Trigonal Pr3Mn2Sb3O14 from first principles

The starting structure is Materials Project mp-1192218.

VASP relaxed the atoms and the lattice in PBE+U, with PBE PAW potentials (O, Mn_pv, Sb, Pr_3), a 520 eV cutoff, Gaussian smearing of 0.05 eV, U = 3.9 eV on Mn d and 4×4×4 k-points along the computed cell's own vectors. r2SCAN was run once at that geometry, with no U, from the same starting spins. The spins are collinear and spin–orbit coupling is left out, so no moment has an orbital part. An atom's moment is the part within a sphere round it, so the atoms' moments needn't add up to the cell's. In a test, such moments on V to Ni lay typically 0.2 to 0.4 μB from measured ordered moments. In a test, a search of spin orders like the one below ended with antiparallel spins for three in four known antiferromagnets, and with parallel ones for seven in eight ferromagnets.

Computing times, on virtual CPUs of a shared Intel Xeon server
Method | k-points | Work | Runs | Total CPU time
PBE+U (VASP) | 4×4×4 | 1 cell of 22 atoms, relaxed | 4 | 76 min
r2SCAN (VASP) | 4×4×4 | 1 cell of 22 atoms, fixed geometry | 1 | 47 min
A total includes any relaxation, mostly from another method's geometry, and further runs for band edges, spin states, other properties or references, whose cells and meshes can differ.

The 4f electrons of Pr are frozen in the core, as in Pr³⁺, so no computed moment includes theirs. By Hund's rules the free ion has 3.2 μB, from spin and orbit together, and a crystal's field can lower that. The PBE+U formation energy is against the pure elements, each relaxed by the same method but with no U on Mn. It includes the fitted corrections of Wang et al. (2021) that the Materials Project uses: −0.687 eV for each O and −1.668 eV for each Mn. In a test on known compounds, such values lay typically 0.05 eV per atom from measured enthalpies, and over 0.18 in one case of ten. It doesn't show whether the crystal is stable against other compounds.

Net spin moment of the 22-atom cell, without the 4f electrons of Pr: PBE+U gives 0.00 μB, r2SCAN gives 0.00 μB
Formation energy: PBE+U gives −2.685 eV/atom
Volume: PBE+U gives 13.56 Å³ per atom

In PBE+U the state given has antiparallel spins that cancel, and a gap at the computed k-points. Its spins started with sizes of 5 μB on Mn. The crystal was first relaxed from a start with parallel spins, and one other pattern of signs was then tried at that geometry. That lay 1 meV per atom of Mn below the first state, so it was relaxed in its turn and is the one given. The first had parallel spins, with a net moment of 10.00 μB for this cell. So small a difference leaves the true order open. The relaxation kept the symmetry of the atoms and their starting spins. Any distortions of under 0.02 Å were then averaged out.

The crystal is trigonal, R-3m (No. 166, hexagonal axes), with a = 7.611 Å, c = 17.839 Å. These and the sites are of the conventional cell, and the computed one has 22 atoms.

Element | Site | Position | Spin moment in PBE+U, without the 4f electrons of Pr (μB) | Spin moment in r2SCAN, without the 4f electrons of Pr (μB)
O | 6c | 0, 0, 0.3852 | −0.01 | −0.02
O | 18h | 0.1327, 0.2654, 0.1868 | −0.01 | −0.01
O | 18h | 0.2960, 0.1480, 0.0572 | 0.01 | 0.02
Mn | 3a | 0, 0, 0 | 4.62 | 4.53
Mn | 3b | 0, 0, 1/2 | −4.63 | −4.55
Sb | 9d | 0, 1/2, 1/2 | 0.01 | 0.01
Pr | 9e | 0, 1/2, 0 | 0.00 | 0.00